Relaxed structures: SnGeSb2Te5

Biaxial strain was applied to SnGeSb2Te5 in the (0001) plane. Positive strain is tensile. Indices refer to the conventional cell of the ordered crystal (R3m). The atoms and the rest of the lattice relaxed, so that the only stress is the imposed one.

SnGeSb2Te5 (R3m), relaxed in r2SCAN+rVV10 (VASP):
{"group": "R3m", "cell": {"a": 4.276, "c": 54.252}, "sites": [["Ge", "3a", 0, 0, 0.4956], ["Sb", "3a", 0, 0, 0.3064], ["Sb", "3a", 0, 0, 0.8997], ["Sn", "3a", 0, 0, 0.0921], ["Te", "3a", 0, 0, 0.0042], ["Te", "3a", 0, 0, 0.2009], ["Te", "3a", 0, 0, 0.3958], ["Te", "3a", 0, 0, 0.6022], ["Te", "3a", 0, 0, 0.803]]}

SnGeSb2Te5 (R3m), -1.2% biaxial strain in the (0001) plane, relaxed in r2SCAN+rVV10 (VASP):
{"group": "R3m", "cell": {"a": 4.223, "c": 54.899}, "sites": [["Ge", "3a", 0, 0, 0.4957], ["Sb", "3a", 0, 0, 0.3065], ["Sb", "3a", 0, 0, 0.8998], ["Sn", "3a", 0, 0, 0.0919], ["Te", "3a", 0, 0, 0.0043], ["Te", "3a", 0, 0, 0.201], ["Te", "3a", 0, 0, 0.3955], ["Te", "3a", 0, 0, 0.6023], ["Te", "3a", 0, 0, 0.8031]]}

SnGeSb2Te5 (R3m), -1.2% biaxial strain in the (0001) plane, relaxed in rev-vdW-DF2 (VASP):
{"group": "R3m", "cell": {"a": 4.244, "c": 54.605}, "sites": [["Ge", "3a", 0, 0, 0.5044], ["Sb", "3a", 0, 0, 0.1], ["Sb", "3a", 0, 0, 0.6927], ["Sn", "3a", 0, 0, 0.9086], ["Te", "3a", 0, 0, 0.1976], ["Te", "3a", 0, 0, 0.3973], ["Te", "3a", 0, 0, 0.6057], ["Te", "3a", 0, 0, 0.7993], ["Te", "3a", 0, 0, 0.9944]]}

SnGeSb2Te5 (R3m), -2.4% biaxial strain in the (0001) plane, relaxed in r2SCAN+rVV10 (VASP):
{"group": "R3m", "cell": {"a": 4.172, "c": 55.588}, "sites": [["Ge", "3a", 0, 0, 0.4959], ["Sb", "3a", 0, 0, 0.3065], ["Sb", "3a", 0, 0, 0.8999], ["Sn", "3a", 0, 0, 0.0915], ["Te", "3a", 0, 0, 0.0044], ["Te", "3a", 0, 0, 0.201], ["Te", "3a", 0, 0, 0.395], ["Te", "3a", 0, 0, 0.6024], ["Te", "3a", 0, 0, 0.8033]]}

SnGeSb2Te5 (R3m), -2.4% biaxial strain in the (0001) plane, relaxed in rev-vdW-DF2 (VASP):
{"group": "R3m", "cell": {"a": 4.193, "c": 55.243}, "sites": [["Ge", "3a", 0, 0, 0.4957], ["Sb", "3a", 0, 0, 0.3074], ["Sb", "3a", 0, 0, 0.9001], ["Sn", "3a", 0, 0, 0.0912], ["Te", "3a", 0, 0, 0.0058], ["Te", "3a", 0, 0, 0.2007], ["Te", "3a", 0, 0, 0.394], ["Te", "3a", 0, 0, 0.6028], ["Te", "3a", 0, 0, 0.8025]]}

SnGeSb2Te5 (R3m), -3.6% biaxial strain in the (0001) plane, relaxed in r2SCAN+rVV10 (VASP):
{"group": "R3m", "cell": {"a": 4.121, "c": 56.42}, "sites": [["Ge", "3a", 0, 0, 0.4962], ["Sb", "3a", 0, 0, 0.3065], ["Sb", "3a", 0, 0, 0.9001], ["Sn", "3a", 0, 0, 0.0909], ["Te", "3a", 0, 0, 0.0044], ["Te", "3a", 0, 0, 0.2012], ["Te", "3a", 0, 0, 0.3944], ["Te", "3a", 0, 0, 0.6025], ["Te", "3a", 0, 0, 0.8037]]}

SnGeSb2Te5 (R3m), -3.6% biaxial strain in the (0001) plane, relaxed in rev-vdW-DF2 (VASP):
{"group": "R3m", "cell": {"a": 4.141, "c": 55.938}, "sites": [["Ge", "3a", 0, 0, 0.4957], ["Sb", "3a", 0, 0, 0.3076], ["Sb", "3a", 0, 0, 0.9002], ["Sn", "3a", 0, 0, 0.0908], ["Te", "3a", 0, 0, 0.0061], ["Te", "3a", 0, 0, 0.2007], ["Te", "3a", 0, 0, 0.3936], ["Te", "3a", 0, 0, 0.6029], ["Te", "3a", 0, 0, 0.8024]]}

SnGeSb2Te5 (R3m), -3.6% biaxial strain in the (0001) plane, other dimensions held, relaxed in r2SCAN+rVV10 (VASP):
{"group": "R3m", "cell": {"a": 4.121, "c": 54.267}, "sites": [["Ge", "3a", 0, 0, 0.4954], ["Sb", "3a", 0, 0, 0.3078], ["Sb", "3a", 0, 0, 0.8997], ["Sn", "3a", 0, 0, 0.0919], ["Te", "3a", 0, 0, 0.0066], ["Te", "3a", 0, 0, 0.1996], ["Te", "3a", 0, 0, 0.3945], ["Te", "3a", 0, 0, 0.6028], ["Te", "3a", 0, 0, 0.8019]]}

SnGeSb2Te5 (R3m), -3.6% biaxial strain in the (0001) plane, other dimensions held, relaxed in rev-vdW-DF2 (VASP):
{"group": "R3m", "cell": {"a": 4.141, "c": 53.98}, "sites": [["Ge", "3a", 0, 0, 0.4953], ["Sb", "3a", 0, 0, 0.3085], ["Sb", "3a", 0, 0, 0.8999], ["Sn", "3a", 0, 0, 0.0915], ["Te", "3a", 0, 0, 0.0079], ["Te", "3a", 0, 0, 0.1993], ["Te", "3a", 0, 0, 0.3934], ["Te", "3a", 0, 0, 0.6031], ["Te", "3a", 0, 0, 0.8012]]}
